Relaxed structures: CaMgS2

In CaMgS2, every Ca atom was replaced by Zn, Sr or Cd. Each began in the structure of CaMgS2, and the atoms and the lattice relaxed within its symmetry.

CaMgS2 (P4/mmm), relaxed in PBEsol+SOC (VASP):
{"group": "P4/mmm", "cell": {"a": 3.845, "c": 5.44}, "sites": [["Ca", "1a", 0, 0, 0], ["Mg", "1d", 0.5, 0.5, 0.5], ["S", "1b", 0, 0, 0.5], ["S", "1c", 0.5, 0.5, 0]]}

ZnMgS2 (P4/mmm), unstable to distortion according to a learned potential, relaxed in HSE06 (our DFT code):
{"group": "P4/mmm", "cell": {"a": 3.632, "c": 5.139}, "sites": [["Mg", "1d", 0.5, 0.5, 0.5], ["S", "1b", 0, 0, 0.5], ["S", "1c", 0.5, 0.5, 0], ["Zn", "1a", 0, 0, 0]]}

ZnMgS2 (P4/mmm), unstable to distortion according to a learned potential, relaxed in PBEsol+SOC (VASP):
{"group": "P4/mmm", "cell": {"a": 3.607, "c": 5.106}, "sites": [["Mg", "1d", 0.5, 0.5, 0.5], ["S", "1b", 0, 0, 0.5], ["S", "1c", 0.5, 0.5, 0], ["Zn", "1a", 0, 0, 0]]}

ZnMgS2 (P4/mmm), unstable to distortion according to a learned potential, relaxed in r2SCAN+D4 (VASP):
{"group": "P4/mmm", "cell": {"a": 3.613, "c": 5.11}, "sites": [["Mg", "1d", 0.5, 0.5, 0.5], ["S", "1b", 0, 0, 0.5], ["S", "1c", 0.5, 0.5, 0], ["Zn", "1a", 0, 0, 0]]}

SrMgS2 (P4/mmm), unstable to distortion according to a learned potential, relaxed in HSE06 (our DFT code):
{"group": "P4/mmm", "cell": {"a": 4.033, "c": 5.688}, "sites": [["Mg", "1d", 0.5, 0.5, 0.5], ["S", "1b", 0, 0, 0.5], ["S", "1c", 0.5, 0.5, 0], ["Sr", "1a", 0, 0, 0]]}

SrMgS2 (P4/mmm), unstable to distortion according to a learned potential, relaxed in PBEsol+SOC (VASP):
{"group": "P4/mmm", "cell": {"a": 4.006, "c": 5.657}, "sites": [["Mg", "1d", 0.5, 0.5, 0.5], ["S", "1b", 0, 0, 0.5], ["S", "1c", 0.5, 0.5, 0], ["Sr", "1a", 0, 0, 0]]}

SrMgS2 (P4/mmm), unstable to distortion according to a learned potential, relaxed in r2SCAN+D4 (VASP):
{"group": "P4/mmm", "cell": {"a": 4.028, "c": 5.685}, "sites": [["Mg", "1d", 0.5, 0.5, 0.5], ["S", "1b", 0, 0, 0.5], ["S", "1c", 0.5, 0.5, 0], ["Sr", "1a", 0, 0, 0]]}

CdMgS2 (P4/mmm), relaxed in PBEsol+SOC (VASP):
{"group": "P4/mmm", "cell": {"a": 3.757, "c": 5.317}, "sites": [["Cd", "1a", 0, 0, 0], ["Mg", "1d", 0.5, 0.5, 0.5], ["S", "1b", 0, 0, 0.5], ["S", "1c", 0.5, 0.5, 0]]}

SrMgS2 (P4/mmm), held on the lattice of CaMgS2, relaxed in HSE06 (our DFT code):
{"group": "P4/mmm", "cell": {"a": 3.873, "c": 5.476}, "sites": [["Mg", "1d", 0.5, 0.5, 0.5], ["S", "1b", 0, 0, 0.5], ["S", "1c", 0.5, 0.5, 0], ["Sr", "1a", 0, 0, 0]]}

SrMgS2 (P4/mmm), held on the lattice of CaMgS2, relaxed in PBEsol (GPAW):
{"group": "P4/mmm", "cell": {"a": 3.847, "c": 5.443}, "sites": [["Mg", "1d", 0.5, 0.5, 0.5], ["S", "1b", 0, 0, 0.5], ["S", "1c", 0.5, 0.5, 0], ["Sr", "1a", 0, 0, 0]]}

SrMgS2 (P4/mmm), held on the lattice of CaMgS2, relaxed in r2SCAN (our DFT code):
{"group": "P4/mmm", "cell": {"a": 3.876, "c": 5.481}, "sites": [["Mg", "1d", 0.5, 0.5, 0.5], ["S", "1b", 0, 0, 0.5], ["S", "1c", 0.5, 0.5, 0], ["Sr", "1a", 0, 0, 0]]}

SrMgS2 (P4/mmm), held on the lattice of CaMgS2, relaxed in PBEsol+SOC (VASP):
{"group": "P4/mmm", "cell": {"a": 3.845, "c": 5.44}, "sites": [["Mg", "1d", 0.5, 0.5, 0.5], ["S", "1b", 0, 0, 0.5], ["S", "1c", 0.5, 0.5, 0], ["Sr", "1a", 0, 0, 0]]}

SrMgS2 (P4/mmm), held on the lattice of CaMgS2, relaxed in r2SCAN+D4 (VASP):
{"group": "P4/mmm", "cell": {"a": 3.864, "c": 5.464}, "sites": [["Mg", "1d", 0.5, 0.5, 0.5], ["S", "1b", 0, 0, 0.5], ["S", "1c", 0.5, 0.5, 0], ["Sr", "1a", 0, 0, 0]]}
